Relaxed structures: InGaS2

One point defect at a time was put into InGaS2: In vacancy; Li interstitial. The perfect cell has 32 atoms. Its lattice was held, and the atoms relaxed.

InGaS2 (P-6m2), relaxed in r2SCAN+D3(BJ) (VASP):
{"group": "P-6m2", "cell": {"a": 3.718, "c": 15.955}, "sites": [["Ga", "2g", 0, 0, 0.0765], ["In", "2h", "1/3", "2/3", 0.4128], ["S", "2g", 0, 0, 0.3342], ["S", "2h", "1/3", "2/3", 0.1392]]}

A neutral In vacancy in InGaS2 (P-6m2), 32-atom cell, spin-polarized, relaxed in r2SCAN+D3(BJ) (VASP):
{"group": "P3m1", "cell": {"a": 7.436, "c": 15.955}, "sites": [["Ga", "1b", "1/3", "2/3", 0.074], ["Ga", "1b", "1/3", "2/3", 0.9202], ["Ga", "3d", 0.332, 0.166, 0.0738], ["Ga", "3d", 0.3321, 0.166, 0.9205], ["In", "1a", 0, 0, 0.4972], ["In", "3d", 0.0171, 0.5085, 0.5842], ["In", "3d", 0.0171, 0.5086, 0.4102], ["S", "1a", 0, 0, 0.1379], ["S", "1a", 0, 0, 0.8564], ["S", "1b", "1/3", "2/3", 0.3204], ["S", "1b", "1/3", "2/3", 0.674], ["S", "3d", 0.2866, 0.1433, 0.3694], ["S", "3d", 0.2867, 0.1433, 0.625], ["S", "3d", 0.5005, 0.001, 0.1366], ["S", "3d", 0.5005, 0.0011, 0.8576]]}

A neutral In vacancy in InGaS2 (P-6m2), 32-atom cell, spin-polarized, relaxed in PBE+D3(BJ) (VASP):
{"group": "P3m1", "cell": {"a": 7.455, "c": 15.855}, "sites": [["Ga", "1b", "1/3", "2/3", 0.0753], ["Ga", "1b", "1/3", "2/3", 0.9196], ["Ga", "3d", 0.3316, 0.1658, 0.075], ["Ga", "3d", 0.3316, 0.1658, 0.9198], ["In", "1a", 0, 0, 0.497], ["In", "3d", 0.019, 0.5095, 0.4086], ["In", "3d", 0.0191, 0.5095, 0.5852], ["S", "1a", 0, 0, 0.1413], ["S", "1a", 0, 0, 0.8535], ["S", "1b", "1/3", "2/3", 0.3156], ["S", "1b", "1/3", "2/3", 0.6783], ["S", "3d", 0.2835, 0.1418, 0.368], ["S", "3d", 0.2835, 0.1418, 0.6258], ["S", "3d", 0.5007, 0.0013, 0.8554], ["S", "3d", 0.5007, 0.0013, 0.1394]]}

A neutral Li interstitial in InGaS2 (P-6m2), 32-atom cell, relaxed in r2SCAN+D3(BJ) (VASP):
{"group": "P3m1", "cell": {"a": 7.436, "c": 15.955}, "sites": [["Ga", "1c", "2/3", "1/3", 0.0772], ["Ga", "1c", "2/3", "1/3", 0.9225], ["Ga", "3d", 0.1671, 0.3342, 0.0807], ["Ga", "3d", 0.1687, 0.3374, 0.9285], ["In", "1b", "1/3", "2/3", 0.412], ["In", "1b", "1/3", "2/3", 0.5863], ["In", "3d", 0.334, 0.167, 0.4093], ["In", "3d", 0.3387, 0.1693, 0.5823], ["Li", "1a", 0, 0, 0.7585], ["S", "1b", "1/3", "2/3", 0.1431], ["S", "1b", "1/3", "2/3", 0.8623], ["S", "1c", "2/3", "1/3", 0.3306], ["S", "1c", "2/3", "1/3", 0.6657], ["S", "3d", 0.1639, 0.3279, 0.6653], ["S", "3d", 0.1675, 0.3349, 0.3316], ["S", "3d", 0.325, 0.1625, 0.8629], ["S", "3d", 0.334, 0.167, 0.141]]}

A neutral Li interstitial in InGaS2 (P-6m2), 32-atom cell, relaxed in PBE+D3(BJ) (VASP):
{"group": "P3m1", "cell": {"a": 7.455, "c": 15.855}, "sites": [["Ga", "1c", "2/3", "1/3", 0.0785], ["Ga", "1c", "2/3", "1/3", 0.9218], ["Ga", "3d", 0.1673, 0.3345, 0.0814], ["Ga", "3d", 0.1691, 0.3381, 0.9273], ["In", "1b", "1/3", "2/3", 0.4108], ["In", "1b", "1/3", "2/3", 0.5867], ["In", "3d", 0.3339, 0.167, 0.4088], ["In", "3d", 0.3392, 0.1696, 0.5834], ["Li", "1a", 0, 0, 0.7588], ["S", "1b", "1/3", "2/3", 0.1458], ["S", "1b", "1/3", "2/3", 0.859], ["S", "1c", "2/3", "1/3", 0.3284], ["S", "1c", "2/3", "1/3", 0.6687], ["S", "3d", 0.164, 0.328, 0.6675], ["S", "3d", 0.1673, 0.3346, 0.3293], ["S", "3d", 0.3249, 0.1624, 0.8604], ["S", "3d", 0.3335, 0.1668, 0.1435]]}
